Relaxed structures from a DFT study of Sb on Al's site in AlF3 (R-3c)

They can include metastable forms and reference structures, such as a clean host or a free molecule. Learned potentials proposed many of the starting structures, and made any amorphous part.

A periodic cell (Al37F114Sb), relaxed in r2SCAN:
152
Lattice="0 0 -12.4844 7.326 9.8692 4.1615 12.21 -1.4099 -4.1615" pbc="T T T"
F 12.828 0.106 -15.455
Al 12.214 1.479 -14.507
F 6.364 0.315 -13.508
F 11.187 0.35 -13.529
F 8.767 1.058 -13.529
F 11.75 2.863 -13.5
F 16.106 5.277 -13.535
F 13.629 1.156 -13.419
Al 4.9 0.019 -12.488
Al 9.761 -0.003 -12.473
Al 12.213 4.258 -12.461
F 3.443 -0.345 -11.459
F 8.338 3.135 -11.456
F 5.895 3.885 -11.456
F 10.787 -1.056 -11.439
F 8.337 -0.323 -11.413
F 5.309 1.409 -11.427
F 10.193 1.415 -11.444
F 3.445 3.156 -11.445
F 13.223 3.174 -11.434
F 10.773 3.916 -11.436
F 15.665 3.9 -11.442
F 12.635 5.662 -11.431
F 15.616 7.361 -11.411
F 17.92 8.238 -11.292
Al 4.871 2.828 -10.406
Al 9.772 2.826 -10.405
Al 14.661 2.827 -10.397
Al 12.217 7.076 -10.399
Al 17.04 7.019 -10.345
F 2.038 0.012 -9.368
F 6.873 0.015 -9.381
F 11.817 0.002 -9.364
F 3.861 1.754 -9.368
F 8.746 1.763 -9.368
F 6.303 2.506 -9.37
F 11.227 2.495 -9.4
F 9.346 4.244 -9.369
F 14.216 4.226 -9.352
F 6.313 5.79 -9.438
F 11.18 6.016 -9.372
F 11.803 8.492 -9.375
F 13.661 1.753 -9.343
F 4.418 4.207 -9.347
F 16.073 5.925 -9.339
F 8.7 6.729 -9.339
F 13.637 6.711 -9.349
F 16.611 8.406 -9.257
Al 2.446 1.423 -8.311
Al 7.296 1.43 -8.348
Al 12.21 1.411 -8.327
Al 4.895 5.623 -8.327
Al 14.633 5.629 -8.301
Al 9.763 5.657 -8.325
F 10.668 1.116 -7.439
F 3.458 0.34 -7.283
F 8.256 0.305 -7.324
F 1.021 1.062 -7.277
F 5.875 1.086 -7.295
F 2.881 2.817 -7.251
F 7.746 2.827 -7.294
F 12.603 2.805 -7.27
F 5.896 4.573 -7.267
F 10.774 4.569 -7.294
F 15.649 4.552 -7.276
F 8.34 5.314 -7.284
F 13.206 5.293 -7.27
F 15.066 7.045 -7.272
F 5.31 7.066 -7.299
F 13.216 8.795 -7.281
F 13.223 0.336 -7.239
F 10.245 7.023 -7.247
F 8.332 8.578 -7.125
Al 9.685 0.096 -6.312
Al 0.003 0.003 -6.245
Al 4.89 -0.001 -6.244
Al 7.343 4.242 -6.246
Al 12.191 4.224 -6.238
Al 9.83 8.427 -6.181
Al 14.648 8.463 -6.236
F 11.132 0.135 -5.313
F 9.188 1.511 -5.275
F 6.33 -0.34 -5.207
F 4.483 1.42 -5.207
F 14.249 1.353 -5.179
F 6.347 3.164 -5.209
F 11.171 3.159 -5.213
F 3.906 3.916 -5.219
F 8.761 3.944 -5.185
F 13.627 3.858 -5.209
F 11.797 5.637 -5.188
F 6.918 5.655 -5.208
F 16.65 5.657 -5.241
F 13.661 7.38 -5.189
F 18.517 7.414 -5.203
F 6.321 8.105 -5.207
F 11.261 8.139 -5.176
F 16.079 8.135 -5.183
F 8.845 7.363 -5.091
Al 4.92 2.842 -4.186
Al 9.75 2.825 -4.166
Al 14.647 2.808 -4.164
Al 17.1 7.048 -4.168
Al 7.34 7.046 -4.15
Al 12.237 7.038 -4.139
F 2.963 0.079 -3.28
F 3.467 2.573 -3.162
F 7.761 -0.005 -3.122
F 10.794 1.746 -3.137
F 5.905 1.753 -3.133
F 8.342 2.482 -3.105
F 13.223 2.541 -3.087
F 5.333 4.244 -3.133
F 10.201 4.229 -3.119
F 15.083 4.225 -3.131
F 8.327 5.971 -3.089
F 13.241 5.97 -3.109
F 5.895 6.71 -3.122
F 10.793 6.705 -3.111
F 15.696 6.691 -3.11
F 7.738 8.461 -3.115
F 12.661 8.456 -3.113
F 17.523 8.462 -3.079
Al 2.573 1.44 -2.152
Al 7.332 1.394 -2.084
Al 4.883 5.641 -2.083
Al 9.773 5.634 -2.075
Al 14.674 5.626 -2.076
F 1.886 0.165 -1.154
F 4.045 1.166 -1.111
F 8.768 4.534 -1.058
F 11.202 8.773 -1.079
F 6.895 2.796 -1.047
F 3.869 4.564 -1.046
F 13.647 4.579 -1.026
F 6.316 5.283 -1.045
F 11.206 5.32 -1.028
F 9.342 7.038 -1.022
F 14.272 7.054 -1.049
F 16.128 8.844 -1.019
F 8.748 9.511 -1.041
Sb 0.003 -0.001 -0.133
Al 7.33 4.194 -0.025
Al 9.772 8.465 -0.006
Al 14.671 8.46 -0.002
F 5.916 7.267 0.878
F 7.825 5.587 0.999
F 10.784 7.427 1.05
F 13.225 8.129 1.03
F 8.335 8.124 1.082
Al 7.288 6.928 2.01
F 6.522 8.162 3.002

A periodic cell (Al37F114Sb, charge -2), relaxed in r2SCAN:
152
Lattice="0 0 -12.4844 7.326 9.8692 4.1615 12.21 -1.4099 -4.1615" pbc="T T T"
F 12.86 0.113 -15.523
Al 12.236 1.359 -14.584
F 11.184 0.34 -13.473
F 6.306 0.356 -13.496
F 8.741 1.033 -13.522
F 11.769 2.804 -13.53
F 15.991 5.159 -13.522
F 13.65 1.153 -13.422
Al 4.855 -0.005 -12.489
Al 9.748 -0.018 -12.465
Al 12.202 4.211 -12.516
F 3.451 -0.394 -11.455
F 10.171 1.429 -11.453
F 13.235 3.166 -11.463
F 5.881 3.888 -11.459
F 10.775 3.902 -11.462
F 12.637 5.633 -11.482
F 10.774 -1.034 -11.389
F 8.312 -0.247 -11.35
F 5.271 1.408 -11.435
F 3.441 3.183 -11.427
F 8.334 3.186 -11.437
F 15.687 3.874 -11.421
F 17.468 5.694 -11.385
F 15.443 7.286 -11.369
F 17.442 8.596 -11.108
Al 4.866 2.834 -10.405
Al 9.777 2.828 -10.413
Al 14.658 2.812 -10.416
Al 12.214 7.039 -10.431
Al 16.968 7.152 -10.344
F 2.044 -0.029 -9.388
F 11.814 0.006 -9.367
F 3.872 1.754 -9.365
F 8.746 1.765 -9.384
F 13.649 1.754 -9.376
F 6.317 2.487 -9.394
F 11.244 2.493 -9.423
F 14.213 4.22 -9.369
F 11.27 5.923 -9.383
F 8.889 6.629 -9.422
F 13.647 6.709 -9.382
F 11.795 8.446 -9.378
F 6.858 0 -9.348
F 4.508 4.215 -9.324
F 9.384 4.2 -9.34
F 16.076 5.931 -9.331
F 6.325 6.004 -9.343
F 16.475 8.328 -9.015
Al 2.428 1.4 -8.351
Al 7.308 1.436 -8.351
Al 12.21 1.419 -8.334
Al 9.84 5.631 -8.311
Al 14.635 5.633 -8.326
Al 4.902 5.692 -8.306
F 10.702 1.156 -7.412
F 3.46 0.335 -7.306
F 8.301 0.384 -7.335
F 13.233 0.357 -7.316
F 1.013 1.053 -7.299
F 5.882 1.1 -7.294
F 2.885 2.792 -7.254
F 7.729 2.849 -7.303
F 12.652 2.81 -7.284
F 10.794 4.477 -7.295
F 5.924 4.625 -7.264
F 15.633 4.553 -7.274
F 8.397 5.307 -7.271
F 13.198 5.294 -7.302
F 15.023 7.039 -7.269
F 13.216 8.805 -7.287
F 10.453 6.912 -7.202
F 8.476 8.203 -7.223
Al 4.888 0.012 -6.261
Al 9.736 0.051 -6.309
Al 0.005 0.008 -6.238
Al 12.219 4.217 -6.243
Al 7.354 4.258 -6.244
Al 9.83 8.367 -6.216
Al 14.642 8.473 -6.243
F 11.233 -0.248 -5.496
F 9.356 1.494 -5.278
F 8.606 -0.827 -5.233
F 6.254 -0.327 -5.177
F 4.46 1.429 -5.222
F 14.248 1.417 -5.219
F 6.32 3.188 -5.206
F 11.224 3.176 -5.179
F 3.874 3.902 -5.194
F 8.763 3.906 -5.185
F 13.662 3.897 -5.233
F 11.808 5.636 -5.206
F 16.663 5.649 -5.24
F 6.933 5.672 -5.218
F 13.653 7.385 -5.198
F 18.532 7.399 -5.208
F 11.267 8.148 -5.173
F 16.068 8.095 -5.235
F 6.305 8.159 -5.22
F 8.879 7.341 -5.03
Al 4.884 2.828 -4.168
Al 9.785 2.804 -4.157
Al 14.627 2.809 -4.161
Al 12.233 7.043 -4.156
Al 17.095 7.043 -4.165
Al 7.321 7.081 -4.178
F 2.947 0.038 -3.229
F 15.079 4.244 -3.165
F 15.653 6.686 -3.154
F 17.431 8.522 -3.234
F 7.666 -0.019 -3.08
F 5.893 1.776 -3.117
F 10.78 1.752 -3.122
F 3.458 2.497 -3.13
F 8.339 2.451 -3.127
F 13.21 2.585 -3.1
F 5.305 4.24 -3.129
F 10.166 4.231 -3.124
F 8.288 5.972 -3.085
F 13.221 5.972 -3.128
F 5.873 6.708 -3.149
F 10.791 6.691 -3.14
F 7.717 8.467 -3.116
F 12.662 8.461 -3.123
Al 2.449 1.394 -2.094
Al 7.319 1.403 -2.07
Al 4.872 5.643 -2.088
Al 9.754 5.641 -2.098
Al 14.659 5.632 -2.095
F 1.586 0.247 -1.158
F 3.925 1.093 -1.07
F 13.603 4.574 -1.081
F 6.309 5.301 -1.053
F 11.184 5.291 -1.059
F 9.383 7.065 -1.095
F 14.251 7.067 -1.085
F 11.211 8.778 -1.104
F 8.791 9.546 -1.09
F 6.926 2.831 -1.037
F 3.877 4.568 -1.038
F 8.756 4.585 -1.03
F 17.32 7.171 -0.962
Al 7.322 4.258 0.011
Al 9.809 8.476 -0.044
Al 14.651 8.454 0.004
F 8.382 8.094 0.899
F 7.732 5.652 1.05
F 5.911 7.361 0.956
F 10.782 7.38 1.017
F 13.153 8.129 0.992
Al 7.371 7.141 2.082
Sb 6.981 9.156 3.786

A periodic cell (Al37F114Sb, charge -4), relaxed in r2SCAN:
152
Lattice="0 0 -12.4844 7.326 9.8692 4.1615 12.21 -1.4099 -4.1615" pbc="T T T"
Al 12.229 1.34 -14.618
F 6.307 0.387 -13.452
F 11.15 0.373 -13.47
F 8.73 1.082 -13.488
F 11.798 2.807 -13.545
F 13.61 1.13 -13.396
Al 9.747 -0.01 -12.471
Al 12.225 4.195 -12.513
Al 4.805 -0.028 -12.44
Sb 0.828 0.775 -11.941
F 8.402 3.163 -11.451
F 15.648 3.873 -11.461
F 12.616 5.628 -11.475
F 10.758 -1.064 -11.409
F 8.336 -0.305 -11.389
F 5.239 1.398 -11.398
F 10.188 1.389 -11.406
F 13.23 3.155 -11.434
F 6.015 3.843 -11.368
F 10.812 3.86 -11.449
F 17.43 5.66 -11.439
F 15.575 7.369 -11.403
F 17.918 8.271 -11.356
F 2.591 1.589 -11.281
Al 12.211 -1.406 -10.404
Al 4.878 2.822 -10.374
Al 9.808 2.802 -10.381
Al 14.664 2.789 -10.395
Al 12.206 7.043 -10.422
Al 17.117 7.118 -10.43
F 6.346 2.452 -9.359
F 11.253 2.45 -9.37
F 9.403 4.202 -9.369
F 14.241 4.207 -9.365
F 6.312 5.965 -9.37
F 11.207 5.973 -9.386
F 16.093 5.987 -9.375
F 8.765 6.62 -9.447
F 13.659 6.654 -9.414
F 11.946 8.425 -9.367
F 2.051 -0.067 -9.276
F 6.91 -0.018 -9.338
F 11.812 -0.012 -9.339
F 13.657 1.739 -9.311
F 8.767 1.752 -9.338
F 4.534 4.218 -9.277
F 16.572 8.438 -9.256
F 3.937 1.812 -9.235
Al 2.435 1.369 -8.353
Al 7.326 1.391 -8.304
Al 14.674 5.638 -8.349
Al 4.905 5.678 -8.316
Al 9.75 5.657 -8.329
Al 12.235 1.361 -8.249
F 10.697 1.119 -7.358
F 8.321 0.314 -7.28
F 0.991 1.076 -7.272
F 5.892 1.055 -7.283
F 12.631 2.8 -7.257
F 10.813 4.552 -7.322
F 15.694 4.587 -7.319
F 8.369 5.133 -7.321
F 13.242 5.285 -7.304
F 10.176 6.973 -7.258
F 15.071 7.056 -7.304
F 13.261 8.819 -7.268
F 10.812 9.237 -7.303
F 3.451 0.344 -7.242
F 13.149 0.256 -7.175
F 2.848 2.78 -7.232
F 7.707 2.777 -7.234
F 5.891 4.601 -7.239
F 7.836 7.616 -7.183
Al 9.218 8.48 -6.588
Al 4.883 -0.01 -6.234
Al 9.769 0.014 -6.215
Al 7.312 4.227 -6.219
Al 12.204 4.231 -6.246
Al 14.65 8.449 -6.231
F 16.668 5.698 -5.266
F 6.316 -0.322 -5.172
F 11.103 -0.114 -5.221
F 4.509 1.423 -5.22
F 9.208 1.48 -5.234
F 6.303 3.18 -5.161
F 11.162 3.17 -5.214
F 3.908 3.921 -5.228
F 8.733 3.921 -5.163
F 13.628 3.909 -5.224
F 11.81 5.628 -5.203
F 6.937 5.662 -5.204
F 13.72 7.34 -5.18
F 18.528 7.406 -5.195
F 11.315 8.146 -5.166
F 16.103 8.13 -5.218
F 8.85 7.431 -5.051
F 6.274 8.142 -5.135
Al 9.738 2.812 -4.161
Al 14.671 2.839 -4.191
Al 7.361 7.079 -4.186
Al 12.199 7.095 -4.191
Al 4.832 2.817 -4.113
Al 17.107 7.057 -4.149
F 2.906 0.193 -3.418
F 15.024 4.364 -3.227
F 7.72 0 -3.078
F 5.894 1.761 -3.094
F 10.729 1.812 -3.092
F 8.31 2.49 -3.088
F 3.447 2.55 -3.143
F 13.275 2.565 -3.087
F 10.161 4.246 -3.131
F 5.349 4.26 -3.124
F 8.317 5.982 -3.086
F 13.19 6.021 -3.104
F 5.924 6.714 -3.126
F 10.796 6.698 -3.113
F 15.65 6.767 -3.123
F 7.71 8.462 -3.098
F 12.702 8.458 -3.081
F 17.491 8.48 -3.145
Al 4.913 5.667 -2.097
Al 9.776 5.66 -2.088
Al 14.642 5.673 -2.103
Al 7.297 1.416 -2.043
Al 2.206 1.023 -1.791
F 3.9 1.034 -1.065
F 2.167 2.911 -1.11
F 13.651 4.573 -1.055
F 3.887 4.676 -1.071
F 11.207 5.272 -1.05
F 16.065 5.276 -1.071
F 11.23 8.75 -1.068
F 8.769 9.503 -1.117
F 6.917 2.852 -1.018
F 8.775 4.585 -1.029
F 6.325 5.309 -1.023
F 9.406 7.056 -1.047
F 14.224 7.053 -1.036
F 16.034 8.809 -1.047
Al 7.355 4.256 0.029
Al 9.776 8.518 0.018
Al 14.659 8.464 0.017
F 8.274 8.06 0.861
F 7.744 5.653 1.047
F 5.844 7.296 0.952
F 10.787 7.419 1.034
F 13.2 8.106 1.002
F 3.672 3.563 1.064
Al 7.308 7.139 2.101
F 9.498 9.156 2.686
F 6.769 8.484 2.937

A periodic cell (Al37F114Sb, charge -3, atomic moments summing to 0.5 μB), relaxed in r2SCAN:
152
Lattice="0 0 -12.4844 7.326 9.8692 4.1615 12.21 -1.4099 -4.1615" pbc="T T T"
Al 12.195 1.354 -14.563
F 6.325 0.346 -13.466
F 8.719 1.068 -13.475
F 11.795 2.834 -13.541
F 11.12 0.418 -13.386
F 13.637 1.154 -13.383
Al 4.812 -0.012 -12.473
Al 12.219 4.216 -12.507
Al 9.72 -0.016 -12.431
Sb 0.601 0.558 -11.579
F 2.409 1.527 -11.517
F 13.241 3.176 -11.451
F 10.797 3.871 -11.46
F 12.643 5.636 -11.475
F 10.744 -1.076 -11.389
F 8.306 -0.311 -11.37
F 5.22 1.393 -11.407
F 10.151 1.389 -11.372
F 8.369 3.16 -11.438
F 5.985 3.863 -11.371
F 15.673 3.892 -11.445
F 15.578 7.354 -11.386
F 17.887 8.268 -11.304
Al 12.203 -1.406 -10.391
Al 4.889 2.827 -10.369
Al 9.786 2.821 -10.387
Al 14.669 2.818 -10.41
Al 12.216 7.043 -10.426
Al 17.092 7.083 -10.384
F 11.796 0.01 -9.372
F 13.646 1.769 -9.369
F 6.335 2.438 -9.351
F 11.247 2.5 -9.395
F 9.379 4.227 -9.389
F 14.235 4.225 -9.367
F 6.346 5.917 -9.362
F 11.232 5.946 -9.404
F 8.82 6.676 -9.416
F 13.647 6.693 -9.38
F 11.839 8.456 -9.417
F 6.895 -0.028 -9.325
F 3.896 1.8 -9.299
F 8.761 1.765 -9.33
F 4.523 4.216 -9.277
F 16.083 5.962 -9.348
F 2.16 -0.089 -9.225
F 16.569 8.418 -9.222
Al 2.442 1.399 -8.325
Al 7.337 1.384 -8.296
Al 12.21 1.403 -8.313
Al 9.787 5.644 -8.327
Al 14.65 5.636 -8.327
Al 4.925 5.677 -8.315
F 10.696 1.136 -7.406
F 8.33 0.313 -7.27
F 13.253 0.342 -7.339
F 1.002 1.057 -7.268
F 5.9 1.056 -7.268
F 12.653 2.797 -7.276
F 10.809 4.471 -7.342
F 15.66 4.566 -7.292
F 8.395 5.138 -7.324
F 13.221 5.282 -7.288
F 15.056 7.045 -7.282
F 5.262 7.069 -7.268
F 13.234 8.81 -7.283
F 10.794 9.248 -7.345
F 3.463 0.386 -7.211
F 2.882 2.804 -7.231
F 7.715 2.779 -7.238
F 5.905 4.601 -7.23
F 10.388 6.872 -7.224
F 8.142 7.582 -7.088
Al 9.539 8.324 -6.344
Al 4.893 -0.019 -6.237
Al 9.809 0.02 -6.222
Al 7.344 4.233 -6.232
Al 12.194 4.2 -6.248
Al 14.626 8.443 -6.224
F 11.218 -0.066 -5.324
F 14.282 1.434 -5.292
F 6.323 -0.36 -5.2
F 4.517 1.408 -5.191
F 9.23 1.462 -5.223
F 11.171 3.141 -5.204
F 6.332 3.173 -5.175
F 3.898 3.906 -5.204
F 8.752 3.91 -5.167
F 13.624 3.864 -5.223
F 6.947 5.647 -5.195
F 11.787 5.587 -5.186
F 16.659 5.66 -5.227
F 13.638 7.352 -5.206
F 18.525 7.405 -5.18
F 11.195 8.06 -5.237
F 16.07 8.094 -5.205
F 6.293 8.111 -5.139
F 8.898 7.35 -4.896
Al 4.898 2.826 -4.156
Al 9.741 2.8 -4.152
Al 14.638 2.788 -4.171
Al 12.162 7.054 -4.194
Al 7.338 7.048 -4.14
Al 17.108 7.047 -4.137
F 3.035 0.077 -3.346
F 3.462 2.522 -3.159
F 15.013 4.309 -3.208
F 12.63 8.471 -3.158
F 7.72 0.002 -3.09
F 5.891 1.76 -3.095
F 10.704 1.809 -3.06
F 8.297 2.49 -3.09
F 13.233 2.505 -3.11
F 5.321 4.238 -3.116
F 10.156 4.245 -3.126
F 13.192 6.025 -3.108
F 5.883 6.694 -3.116
F 10.77 6.693 -3.103
F 15.657 6.73 -3.119
F 7.694 8.446 -3.063
F 17.491 8.473 -3.146
F 8.261 5.938 -3.022
Al 2.494 1.37 -2.129
Al 4.881 5.646 -2.073
Al 9.753 5.637 -2.073
Al 14.646 5.651 -2.103
Al 7.306 1.409 -2.038
F 1.739 0.09 -1.34
F 4.004 1.104 -1.134
F 3.855 4.598 -1.076
F 13.645 4.576 -1.059
F 16.08 5.263 -1.075
F 11.221 8.726 -1.102
F 8.766 9.524 -1.064
F 6.904 2.838 -1.008
F 8.777 4.559 -1.006
F 6.301 5.288 -1.016
F 11.198 5.295 -1.043
F 9.357 7.046 -1.039
F 14.25 7.045 -1.041
F 16.084 8.814 -1.022
Al 7.346 4.256 0.039
Al 9.785 8.476 -0.008
Al 14.684 8.454 0.012
F 7.759 5.667 1.046
F 5.887 7.313 0.959
F 10.791 7.392 1.023
F 8.361 8.119 0.995
F 13.212 8.111 1.006
F 3.622 3.465 1.07
Al 7.323 7.128 2.132
F 6.732 8.408 3.034

A periodic cell (Al37F114Sb, charge -1, atomic moments summing to 0.6 μB), relaxed in r2SCAN:
152
Lattice="0 0 -12.4844 7.326 9.8692 4.1615 12.21 -1.4099 -4.1615" pbc="T T T"
F 12.93 0.31 -15.608
Al 12.232 1.482 -14.568
F 11.197 0.347 -13.566
F 6.392 0.296 -13.504
F 8.771 1.077 -13.543
F 11.755 2.852 -13.505
F 13.626 1.164 -13.422
Al 4.906 0.03 -12.5
Al 9.771 -0.003 -12.509
Al 12.205 4.249 -12.479
F 10.197 1.414 -11.462
F 8.327 3.126 -11.467
F 5.875 3.881 -11.467
F 15.642 3.875 -11.46
F 12.623 5.664 -11.452
F 10.784 -1.044 -11.446
F 3.511 -0.355 -11.43
F 8.347 -0.311 -11.417
F 5.321 1.416 -11.427
F 13.212 3.175 -11.435
F 10.765 3.912 -11.446
F 15.477 7.284 -11.398
F 17.666 8.233 -11.443
Al 12.201 -1.404 -10.408
Al 4.851 2.827 -10.414
Al 9.77 2.817 -10.415
Al 14.651 2.813 -10.407
Al 17.006 7.04 -10.403
Al 12.201 7.076 -10.408
F 6.308 5.666 -9.459
F 2.015 -0.002 -9.402
F 6.863 0.025 -9.392
F 11.816 0.003 -9.358
F 3.855 1.737 -9.381
F 8.735 1.765 -9.378
F 6.286 2.517 -9.369
F 11.221 2.483 -9.396
F 9.348 4.227 -9.374
F 14.215 4.222 -9.359
F 11.185 5.992 -9.392
F 8.724 6.672 -9.367
F 13.62 6.712 -9.357
F 11.793 8.5 -9.385
F 13.653 1.75 -9.344
F 4.373 4.187 -9.343
F 16.064 5.941 -9.339
F 16.586 8.41 -9.259
Al 7.283 1.439 -8.355
Al 2.423 1.408 -8.345
Al 12.21 1.402 -8.31
Al 4.884 5.607 -8.337
Al 9.777 5.646 -8.322
Al 14.63 5.634 -8.315
F 10.681 1.111 -7.403
F 3.442 0.332 -7.301
F 8.254 0.328 -7.338
F 1.016 1.052 -7.281
F 5.864 1.085 -7.299
F 2.87 2.795 -7.254
F 7.734 2.839 -7.305
F 12.617 2.807 -7.273
F 10.772 4.518 -7.316
F 5.877 4.553 -7.263
F 15.642 4.557 -7.279
F 8.344 5.313 -7.288
F 13.195 5.294 -7.288
F 5.252 7.009 -7.268
F 15.059 7.044 -7.271
F 8.455 8.395 -7.292
F 13.237 8.8 -7.301
F 13.248 0.356 -7.229
F 10.357 6.953 -7.232
Al 9.656 0.119 -6.274
Al 7.334 4.253 -6.252
Al 4.866 -0.002 -6.249
Al 12.185 4.222 -6.245
Al 9.814 8.407 -6.243
Al 14.652 8.473 -6.247
F 9.081 1.565 -5.298
F 6.294 -0.341 -5.206
F 10.98 0.259 -5.152
F 4.471 1.424 -5.219
F 14.28 1.429 -5.217
F 6.349 3.166 -5.207
F 11.159 3.157 -5.222
F 3.901 3.913 -5.225
F 13.632 3.893 -5.228
F 8.751 3.981 -5.184
F 11.787 5.633 -5.198
F 6.893 5.663 -5.221
F 16.656 5.676 -5.24
F 13.649 7.394 -5.197
F 18.504 7.428 -5.196
F 6.3 8.127 -5.242
F 11.235 8.134 -5.178
F 16.072 8.143 -5.182
F 8.831 7.361 -5.104
Al 4.918 2.84 -4.19
Al 9.729 2.833 -4.175
Al 14.636 2.842 -4.159
Al 12.219 7.043 -4.154
Al 7.319 7.069 -4.186
Al 17.096 7.066 -4.149
F 2.92 0.057 -3.226
F 5.906 1.742 -3.15
F 3.47 2.554 -3.177
F 7.745 -0.018 -3.127
F 10.76 1.811 -3.113
F 8.319 2.497 -3.106
F 13.212 2.685 -3.074
F 5.327 4.241 -3.129
F 10.174 4.251 -3.138
F 15.116 4.262 -3.149
F 8.3 5.989 -3.095
F 13.233 5.971 -3.129
F 5.879 6.718 -3.142
F 10.782 6.708 -3.113
F 15.677 6.714 -3.113
F 7.713 8.465 -3.121
F 12.643 8.455 -3.114
F 17.486 8.486 -3.067
Al 7.329 1.389 -2.093
Al 2.59 1.451 -2.105
Al 9.749 5.642 -2.086
Al 14.667 5.634 -2.084
Al 4.879 5.655 -2.087
F 4.144 1.229 -1.144
F 6.874 2.792 -1.054
F 8.749 4.533 -1.069
F 6.312 5.293 -1.05
F 16.103 5.276 -1.061
F 14.232 7.054 -1.071
F 11.168 8.786 -1.072
F 16.047 8.847 -1.052
F 3.874 4.592 -1.04
F 13.643 4.585 -1.034
F 11.187 5.313 -1.04
F 9.327 7.038 -1.023
F 8.726 9.504 -1.033
F 2.065 0.262 -0.95
Al 7.314 4.188 -0.03
Al 14.638 8.445 0.001
Al 9.741 8.461 0.015
F 5.9 7.294 0.921
F 3.428 3.171 1.034
F 7.796 5.578 0.993
F 10.759 7.41 1.048
F 13.165 8.149 1.009
F 8.315 8.081 1.091
Al 7.266 6.897 2.053
F 6.47 7.956 3.185
Sb 7.325 9.866 3.793

A periodic cell (Al37F114Sb, charge +1, atomic moments summing to 0.9 μB), relaxed in r2SCAN:
152
Lattice="0 0 -12.4844 7.326 9.8692 4.1615 12.21 -1.4099 -4.1615" pbc="T T T"
F 12.847 0.101 -15.493
Al 12.209 1.513 -14.48
F 6.323 0.325 -13.523
F 11.195 0.347 -13.542
F 8.756 1.048 -13.527
F 11.735 2.874 -13.487
F 13.624 1.133 -13.443
Al 4.885 0.003 -12.484
Al 9.756 0.001 -12.465
Al 12.209 4.272 -12.449
F 3.407 -0.361 -11.46
F 10.195 1.419 -11.451
F 8.332 3.133 -11.462
F 5.89 3.882 -11.462
F 10.784 -1.056 -11.443
F 8.326 -0.329 -11.424
F 5.276 1.403 -11.439
F 3.432 3.158 -11.443
F 13.223 3.177 -11.436
F 10.772 3.923 -11.423
F 15.667 3.913 -11.436
F 12.643 5.666 -11.424
F 15.619 7.364 -11.406
F 17.907 8.258 -11.33
Al 4.866 2.83 -10.412
Al 9.762 2.829 -10.409
Al 14.657 2.829 -10.397
Al 12.209 7.069 -10.394
Al 17.005 6.997 -10.318
F 2.028 0.001 -9.381
F 6.872 0.012 -9.383
F 11.803 0.002 -9.364
F 13.652 1.749 -9.354
F 3.854 1.762 -9.365
F 8.744 1.761 -9.37
F 6.298 2.505 -9.381
F 11.203 2.494 -9.382
F 4.445 4.232 -9.361
F 9.328 4.246 -9.371
F 6.316 5.926 -9.402
F 11.178 6.003 -9.367
F 11.777 8.476 -9.364
F 14.205 4.22 -9.345
F 16.062 5.907 -9.326
F 8.715 6.739 -9.346
F 13.632 6.709 -9.344
F 16.625 8.413 -9.28
Al 7.288 1.431 -8.357
Al 2.448 1.42 -8.303
Al 12.204 1.42 -8.341
Al 4.885 5.638 -8.323
Al 9.77 5.64 -8.322
Al 14.614 5.619 -8.288
F 10.713 1.087 -7.366
F 3.456 0.331 -7.29
F 8.261 0.321 -7.319
F 13.223 0.346 -7.263
F 1.018 1.059 -7.281
F 5.872 1.086 -7.3
F 2.877 2.824 -7.262
F 7.742 2.827 -7.301
F 12.611 2.809 -7.279
F 15.636 4.549 -7.262
F 5.902 4.599 -7.278
F 10.768 4.556 -7.284
F 8.344 5.318 -7.282
F 13.19 5.297 -7.263
F 15.057 7.043 -7.274
F 5.309 7.101 -7.3
F 13.197 8.793 -7.274
F 10.233 7.025 -7.244
F 8.317 8.563 -7.171
Al 9.677 0.052 -6.327
Al 7.342 4.24 -6.251
Al 0 0 -6.242
Al 4.894 0 -6.248
Al 12.193 4.22 -6.233
Al 9.858 8.41 -6.157
Al 14.641 8.46 -6.235
F 11.218 -0.095 -5.313
F 6.338 -0.333 -5.209
F 4.479 1.416 -5.21
F 9.3 1.436 -5.24
F 14.227 1.36 -5.185
F 11.191 3.142 -5.202
F 6.346 3.162 -5.22
F 3.9 3.911 -5.222
F 8.768 3.904 -5.2
F 13.632 3.861 -5.205
F 11.793 5.633 -5.183
F 16.658 5.637 -5.222
F 6.924 5.651 -5.204
F 13.662 7.373 -5.183
F 18.517 7.401 -5.203
F 6.311 8.113 -5.22
F 11.273 8.138 -5.164
F 16.079 8.13 -5.193
F 8.82 7.373 -5.12
Al 4.921 2.841 -4.196
Al 9.765 2.82 -4.162
Al 14.651 2.822 -4.161
Al 17.088 7.04 -4.18
Al 7.331 7.04 -4.143
Al 12.247 7.029 -4.127
F 2.91 0.046 -3.203
F 3.472 2.553 -3.158
F 7.758 -0.016 -3.12
F 10.819 1.721 -3.138
F 5.902 1.751 -3.139
F 8.356 2.458 -3.117
F 13.219 2.529 -3.084
F 5.33 4.24 -3.139
F 10.207 4.214 -3.113
F 15.089 4.227 -3.122
F 8.332 5.966 -3.102
F 13.237 5.955 -3.102
F 5.883 6.711 -3.13
F 10.791 6.699 -3.113
F 15.681 6.697 -3.119
F 12.662 8.447 -3.1
F 7.732 8.458 -3.12
F 17.508 8.459 -3.102
Al 2.531 1.462 -2.165
Al 7.326 1.39 -2.089
Al 4.878 5.631 -2.087
Al 9.773 5.63 -2.074
Al 14.669 5.63 -2.072
F 1.633 0.203 -1.149
F 3.919 1.097 -1.079
F 6.891 2.793 -1.059
F 8.763 4.536 -1.061
F 11.209 8.789 -1.059
F 3.868 4.547 -1.048
F 13.645 4.578 -1.021
F 6.312 5.283 -1.048
F 11.203 5.326 -1.022
F 16.104 5.301 -1.041
F 9.34 7.041 -1.032
F 14.26 7.057 -1.045
F 16.13 8.822 -1.023
F 8.751 9.516 -1.041
Sb -0.001 -0.001 -0.005
Al 7.326 4.187 -0.034
Al 9.778 8.459 -0.018
Al 14.65 8.457 0.001
F 7.801 5.586 1.002
F 5.911 7.325 0.957
F 10.779 7.412 1.043
F 13.214 8.134 1.039
F 8.339 8.114 1.06
Al 7.326 6.946 1.996
F 6.682 8.353 3.01
